Relaxed structures: OsAl2

Biaxial strain was applied to OsAl2 in the (001) plane. Positive strain is tensile. The atoms and the rest of the lattice relaxed, so that the only stress is the imposed one.

OsAl2 (I4/mmm), relaxed in PBE (Quantum ESPRESSO):
{"group": "I4/mmm", "cell": {"a": 3.184, "c": 8.335}, "sites": [["Al", "4e", 0, 0, 0.3381], ["Os", "2a", 0, 0, 0]]}

OsAl2 (I4/mmm), -1.6% biaxial strain in the (001) plane, relaxed in PBE (Quantum ESPRESSO):
{"group": "I4/mmm", "cell": {"a": 3.133, "c": 8.435}, "sites": [["Al", "4e", 0, 0, 0.3391], ["Os", "2a", 0, 0, 0]]}

OsAl2 (I4/mmm), -0.8% biaxial strain in the (001) plane, relaxed in PBE (Quantum ESPRESSO):
{"group": "I4/mmm", "cell": {"a": 3.158, "c": 8.382}, "sites": [["Al", "4e", 0, 0, 0.3386], ["Os", "2a", 0, 0, 0]]}

OsAl2 (I4/mmm), +0.8% biaxial strain in the (001) plane, relaxed in PBE (Quantum ESPRESSO):
{"group": "I4/mmm", "cell": {"a": 3.209, "c": 8.291}, "sites": [["Al", "4e", 0, 0, 0.3377], ["Os", "2a", 0, 0, 0]]}

OsAl2 (I4/mmm), +1.6% biaxial strain in the (001) plane, relaxed in PBE (Quantum ESPRESSO):
{"group": "I4/mmm", "cell": {"a": 3.235, "c": 8.251}, "sites": [["Al", "4e", 0, 0, 0.3372], ["Os", "2a", 0, 0, 0]]}

OsAl2 (I4/mmm), +1.6% biaxial strain in the (001) plane, other dimensions held, relaxed in PBE (Quantum ESPRESSO):
{"group": "I4/mmm", "cell": {"a": 3.235, "c": 8.335}, "sites": [["Al", "4e", 0, 0, 0.3379], ["Os", "2a", 0, 0, 0]]}
